Co5NiSe8 (F-43m)

This crystal was modelled from Co5NiS8 (F-43m) by replacing S by Se.

Method
r2SCAN: meta-GGA DFT (VASP), gave the structure
PBEsol: plane-wave DFT (VASP), relaxed for itself

Computing times, on virtual CPUs of a shared Intel Xeon server
Method | k-points | One run
r2SCAN (VASP) | 6×6×6 | not given
r2SCAN (GPAW) | 6×6×6 | 4.6 min on 8 CPUs
PBEsol (VASP) | 6×6×6 | not given
MS0 (VASP) | 6×6×6 | not given
One run is the wall time to compute the 14-atom cell from scratch, at fixed geometry with those k-points, plus any analysis of its bands, orbitals and charges, which differs between methods.

The properties listed below are for a state with no moment on Co or Ni. The density of states is a broadened average over interpolated bands, and can be 20% or more from the value at the Fermi level itself.

Structure
The crystal is cubic (F-43m). Its primitive cell in POSCAR format:
Co5NiSe8
1.0
0 4.9032 4.9032
4.9032 0 4.9032
4.9032 4.9032 0
Se Co Ni
8 5 1
Direct
0.6176 0.1473 0.6176
0.6176 0.6176 0.1473
0.6176 0.6176 0.6176
0.1473 0.6176 0.6176
0.1341 0.5977 0.1341
0.1341 0.1341 0.5977
0.1341 0.1341 0.1341
0.5977 0.1341 0.1341
0.75 0.75 0.75
0.3744 0.8768 0.3744
0.3744 0.3744 0.8768
0.3744 0.3744 0.3744
0.8768 0.3744 0.3744
0 0 0

Properties
Property | Method and value
Formation energy (eV/atom) | r2SCAN gives −0.338, PBEsol gives −0.375
Volume per atom (Å³) | r2SCAN gives 16.84, PBEsol gives 16.31
Density of states within 0.4 eV of E_F (states/eV per atom) | r2SCAN gives 0.61, PBEsol gives 0.62

It has no band gap in r2SCAN, and the states at the Fermi level are mainly Co d. The hybrid HSE06 in the program VASP has no result, as it failed a test of convergence. PBEsol+DMFT in the program w2dynamics has no result, as it moved more charge than its fixed density allows.